Orthorhombic Sn13C from first principles

Sn13C was derived from Si13C (Imm2; itself made from Si by substitution) by replacing Si by Sn.

We optimised the atoms and lattice with plane-wave r2SCAN in VASP, keeping the symmetry. For comparison we relaxed it with the machine-learned potential PET-OMAD-S.

Computing times, on virtual CPUs of a shared Intel Xeon server
Method | k-points | One run
r2SCAN (VASP) | 7×7×7 | 8.6 min on 16 CPUs
HSE06 (VASP) | 4×4×4 | 2.1 h on 16 CPUs
PET-OMAD-S | n/a | under 1 s on 1 CPU
One run is the wall time to compute the 14-atom cell from scratch, at fixed geometry with those k-points, plus any analysis of its bands, orbitals and charges, which differs between methods.

The formation energy's elemental references include diamond-cubic C. The density of states is a broadened average over interpolated bands, and can be 20% or more from the value at the Fermi level itself.

Orthorhombic, Imm2 (No. 44), with a = 4.474 Å, b = 31.606 Å, c = 6.337 Å
C 2b (1/2, 0, 0.231)
Sn 2a (0, 0, 0.404), 4d (0, 0.0620, 0.740), 4d (0, 0.4442, 0.517), 4d (0, 0.3668, 0.754), 4d (0, 0.1396, 0.522), 4d (0, 0.2153, 0.756), 4d (0, 0.2907, 0.519)

Property | r2SCAN | PET-OMAD-S
Formation energy (eV/atom) | 0.223 | 0.209
Volume per atom (Å³) | 32.00 | 31.31
Bulk modulus (GPa) | n/a | 44
Density of states within 0.4 eV of E_F (states/eV per atom) | 0.16 | n/a

It has no band gap in r2SCAN, and the states at the Fermi level are mainly Sn p.

At 0 K, PET-OMAD-S finds no imaginary vibration in a supercell of 56 atoms. In r2SCAN it is unstable against its elements.